Relaxed structures: PbO2

Biaxial strain was applied to PbO2 in the (100) plane. Positive strain is tensile. The atoms and the rest of the lattice relaxed, so that the only stress is the imposed one.

PbO2 (I41/amd), relaxed in r2SCAN (our DFT code):
{"group": "I4_1/amd", "origin": 2, "cell": {"a": 4.228, "c": 10.747}, "sites": [["O", "8e", 0, 0.25, 0.173], ["Pb", "4b", 0, 0.25, 0.375]]}

PbO2 (I41/amd), relaxed in optPBE-vdW (VASP):
{"group": "I4_1/amd", "origin": 2, "cell": {"a": 4.309, "c": 10.944}, "sites": [["O", "8e", 0, 0.25, 0.1731], ["Pb", "4b", 0, 0.25, 0.375]]}

PbO2 (I41/amd), relaxed in HSEsol (our DFT code):
{"group": "I4_1/amd", "origin": 2, "cell": {"a": 4.162, "c": 10.632}, "sites": [["O", "8e", 0, 0.25, 0.0766], ["Pb", "4a", 0, 0.25, 0.875]]}

PbO2 (I41/amd), relaxed in WC (SIESTA):
{"group": "I4_1/amd", "origin": 2, "cell": {"a": 4.316, "c": 10.935}, "sites": [["O", "8e", 0, 0.25, 0.0759], ["Pb", "4a", 0, 0.25, 0.875]]}

PbO2 (I41/amd), +1% biaxial strain in the (100) plane, relaxed in r2SCAN (our DFT code):
{"group": "Imma", "cell": {"a": 4.194, "b": 4.27, "c": 10.856}, "sites": [["O", "4e", 0, 0.25, 0.0762], ["O", "4e", 0, 0.25, 0.6744], ["Pb", "4e", 0, 0.25, 0.8762]]}

PbO2 (I41/amd), +1% biaxial strain in the (100) plane, relaxed in PBEsol (our DFT code):
{"group": "Imma", "cell": {"a": 4.207, "b": 4.282, "c": 10.885}, "sites": [["O", "4e", 0, 0.25, 0.4243], ["O", "4e", 0, 0.25, 0.825], ["Pb", "4e", 0, 0.25, 0.6238]]}

PbO2 (I41/amd), +1% biaxial strain in the (100) plane, relaxed in optPBE-vdW (VASP):
{"group": "Imma", "cell": {"a": 4.277, "b": 4.352, "c": 11.052}, "sites": [["O", "4e", 0, 0.25, 0.4238], ["O", "4e", 0, 0.25, 0.8255], ["Pb", "4e", 0, 0.25, 0.6238]]}

PbO2 (I41/amd), +1% biaxial strain in the (100) plane, relaxed in HSE06 (our DFT code):
{"group": "Imma", "cell": {"a": 4.165, "b": 4.242, "c": 10.795}, "sites": [["O", "4e", 0, 0.25, 0.4244], ["O", "4e", 0, 0.25, 0.8251], ["Pb", "4e", 0, 0.25, 0.6238]]}

PbO2 (I41/amd), +1% biaxial strain in the (100) plane, relaxed in HSEsol (our DFT code):
{"group": "Imma", "cell": {"a": 4.128, "b": 4.203, "c": 10.738}, "sites": [["O", "4e", 0, 0.25, 0.0758], ["O", "4e", 0, 0.25, 0.6748], ["Pb", "4e", 0, 0.25, 0.8762]]}

PbO2 (I41/amd), +1% biaxial strain in the (100) plane, relaxed in WC (SIESTA):
{"group": "Imma", "cell": {"a": 4.284, "b": 4.359, "c": 11.046}, "sites": [["O", "4e", 0, 0.25, 0.4247], ["O", "4e", 0, 0.25, 0.8245], ["Pb", "4e", 0, 0.25, 0.6238]]}

PbO2 (I41/amd), +2% biaxial strain in the (100) plane, relaxed in r2SCAN (our DFT code):
{"group": "Imma", "cell": {"a": 4.161, "b": 4.312, "c": 10.964}, "sites": [["O", "4e", 0, 0.25, 0.4245], ["O", "4e", 0, 0.25, 0.8244], ["Pb", "4e", 0, 0.25, 0.6226]]}

PbO2 (I41/amd), +2% biaxial strain in the (100) plane, relaxed in PBEsol (our DFT code):
{"group": "Imma", "cell": {"a": 4.173, "b": 4.324, "c": 10.993}, "sites": [["O", "4e", 0, 0.25, 0.425], ["O", "4e", 0, 0.25, 0.8238], ["Pb", "4e", 0, 0.25, 0.6226]]}

PbO2 (I41/amd), +2% biaxial strain in the (100) plane, relaxed in optPBE-vdW (VASP):
{"group": "Imma", "cell": {"a": 4.243, "b": 4.395, "c": 11.162}, "sites": [["O", "4e", 0, 0.25, 0.4245], ["O", "4e", 0, 0.25, 0.8243], ["Pb", "4e", 0, 0.25, 0.6226]]}

PbO2 (I41/amd), +2% biaxial strain in the (100) plane, relaxed in HSE06 (our DFT code):
{"group": "Imma", "cell": {"a": 4.13, "b": 4.284, "c": 10.902}, "sites": [["O", "4e", 0, 0.25, 0.4252], ["O", "4e", 0, 0.25, 0.824], ["Pb", "4e", 0, 0.25, 0.6225]]}

PbO2 (I41/amd), +2% biaxial strain in the (100) plane, relaxed in HSEsol (our DFT code):
{"group": "Imma", "cell": {"a": 4.092, "b": 4.245, "c": 10.844}, "sites": [["O", "4e", 0, 0.25, 0.075], ["O", "4e", 0, 0.25, 0.6759], ["Pb", "4e", 0, 0.25, 0.8775]]}

PbO2 (I41/amd), +2% biaxial strain in the (100) plane, relaxed in WC (SIESTA):
{"group": "Imma", "cell": {"a": 4.25, "b": 4.402, "c": 11.156}, "sites": [["O", "4e", 0, 0.25, 0.4254], ["O", "4e", 0, 0.25, 0.8231], ["Pb", "4e", 0, 0.25, 0.6225]]}

PbO2 (I41/amd), +3% biaxial strain in the (100) plane, relaxed in r2SCAN (our DFT code):
{"group": "Imma", "cell": {"a": 4.126, "b": 4.354, "c": 11.071}, "sites": [["O", "4e", 0, 0.25, 0.0747], ["O", "4e", 0, 0.25, 0.6766], ["Pb", "4e", 0, 0.25, 0.8787]]}

PbO2 (I41/amd), +3% biaxial strain in the (100) plane, relaxed in PBEsol (our DFT code):
{"group": "Imma", "cell": {"a": 4.139, "b": 4.367, "c": 11.101}, "sites": [["O", "4e", 0, 0.25, 0.4258], ["O", "4e", 0, 0.25, 0.8227], ["Pb", "4e", 0, 0.25, 0.6213]]}

PbO2 (I41/amd), +3% biaxial strain in the (100) plane, relaxed in optPBE-vdW (VASP):
{"group": "Imma", "cell": {"a": 4.209, "b": 4.438, "c": 11.271}, "sites": [["O", "4e", 0, 0.25, 0.0748], ["O", "4e", 0, 0.25, 0.6768], ["Pb", "4e", 0, 0.25, 0.8786]]}

PbO2 (I41/amd), +3% biaxial strain in the (100) plane, relaxed in HSE06 (our DFT code):
{"group": "Imma", "cell": {"a": 4.093, "b": 4.326, "c": 11.009}, "sites": [["O", "4e", 0, 0.25, 0.074], ["O", "4e", 0, 0.25, 0.6769], ["Pb", "4e", 0, 0.25, 0.8788]]}

PbO2 (I41/amd), +3% biaxial strain in the (100) plane, relaxed in HSEsol (our DFT code):
{"group": "Imma", "cell": {"a": 4.056, "b": 4.287, "c": 10.951}, "sites": [["O", "4e", 0, 0.25, 0.4258], ["O", "4e", 0, 0.25, 0.8231], ["Pb", "4e", 0, 0.25, 0.6212]]}

PbO2 (I41/amd), +3% biaxial strain in the (100) plane, relaxed in WC (SIESTA):
{"group": "Imma", "cell": {"a": 4.214, "b": 4.445, "c": 11.265}, "sites": [["O", "4e", 0, 0.25, 0.4262], ["O", "4e", 0, 0.25, 0.8219], ["Pb", "4e", 0, 0.25, 0.6213]]}

PbO2 (I41/amd), +3% biaxial strain in the (100) plane, other dimensions held, relaxed in r2SCAN (our DFT code):
{"group": "Imma", "cell": {"a": 4.227, "b": 4.354, "c": 11.071}, "sites": [["O", "4e", 0, 0.25, 0.4261], ["O", "4e", 0, 0.25, 0.8233], ["Pb", "4e", 0, 0.25, 0.6231]]}

PbO2 (I41/amd), +3% biaxial strain in the (100) plane, other dimensions held, relaxed in PBEsol (our DFT code):
{"group": "Imma", "cell": {"a": 4.24, "b": 4.367, "c": 11.101}, "sites": [["O", "4e", 0, 0.25, 0.4265], ["O", "4e", 0, 0.25, 0.8228], ["Pb", "4e", 0, 0.25, 0.6231]]}

PbO2 (I41/amd), +3% biaxial strain in the (100) plane, other dimensions held, relaxed in optPBE-vdW (VASP):
{"group": "Imma", "cell": {"a": 4.309, "b": 4.438, "c": 11.271}, "sites": [["O", "4e", 0, 0.25, 0.4259], ["O", "4e", 0, 0.25, 0.8234], ["Pb", "4e", 0, 0.25, 0.6231]]}

PbO2 (I41/amd), +3% biaxial strain in the (100) plane, other dimensions held, relaxed in HSE06 (our DFT code):
{"group": "Imma", "cell": {"a": 4.2, "b": 4.326, "c": 11.009}, "sites": [["O", "4e", 0, 0.25, 0.4269], ["O", "4e", 0, 0.25, 0.8228], ["Pb", "4e", 0, 0.25, 0.6231]]}

PbO2 (I41/amd), +3% biaxial strain in the (100) plane, other dimensions held, relaxed in HSEsol (our DFT code):
{"group": "Imma", "cell": {"a": 4.162, "b": 4.287, "c": 10.951}, "sites": [["O", "4e", 0, 0.25, 0.4267], ["O", "4e", 0, 0.25, 0.8229], ["Pb", "4e", 0, 0.25, 0.6231]]}

PbO2 (I41/amd), +3% biaxial strain in the (100) plane, other dimensions held, relaxed in WC (SIESTA):
{"group": "Imma", "cell": {"a": 4.316, "b": 4.445, "c": 11.265}, "sites": [["O", "4e", 0, 0.25, 0.4268], ["O", "4e", 0, 0.25, 0.8223], ["Pb", "4e", 0, 0.25, 0.6232]]}
